YSc2In2Sb5 (R3m)

This crystal was derived from YSc2In2N5 (R3m; itself made from ScN by substitution) by replacing N by Sb.

PBEsol: plane-wave DFT (VASP), gave the structure
PET-OMat-S: machine-learned potential, relaxed for itself
rSCAN: meta-GGA DFT (VASP), at the PBEsol geometry

Computing times, on virtual CPUs of a shared server
Method | k-points | One run
PBEsol (VASP) | 9×9×9 | 5.4 min on 8 CPUs
rSCAN (VASP) | 9×9×9 | 9.9 min on 16 CPUs
PET-OMat-S | n/a | under 1 s on 1 CPU
One run is the wall time to compute the 10-atom cell from scratch, at fixed geometry with those k-points, plus any analysis of its bands, orbitals and charges, which differs between methods.

The density of states is a broadened average over interpolated bands, and can be 20% or more from the value at the Fermi level itself.

Property | PBEsol | PET-OMat-S | rSCAN
Formation energy (eV/atom) | −0.493 | −0.468 | n/a
Volume per atom (Å³) | 26.86 | 28.16 | n/a
Bulk modulus (GPa) | n/a | 53 | n/a
Density of states at E_F (states/eV per atom) | 0.53 | n/a | 0.45

It has no band gap in PBEsol, and the states at the Fermi level are mainly Sb p and Sc d.

At 0 K, PET-OMat-S finds no imaginary vibration in a supercell of 40 atoms.

data_YSc2In2Sb5
_symmetry_space_group_name_H-M 'R3m'
_symmetry_Int_Tables_number 160
_cell_length_a 4.173
_cell_length_b 4.173
_cell_length_c 53.438
_cell_angle_alpha 90
_cell_angle_beta 90
_cell_angle_gamma 120
loop_
_atom_site_label
_atom_site_fract_x
_atom_site_fract_y
_atom_site_fract_z
Sb1 0 0 0.3023
Sb2 0 0 0.9006
Sb3 0 0 0.4969
Sb4 0 0 0.1014
Sb5 0 0 0.6991
Sc1 0 0 0.0006
Sc2 0 0 0.8
Y1 0 0 0.1981
In1 0 0 0.6004
In2 0 0 0.4006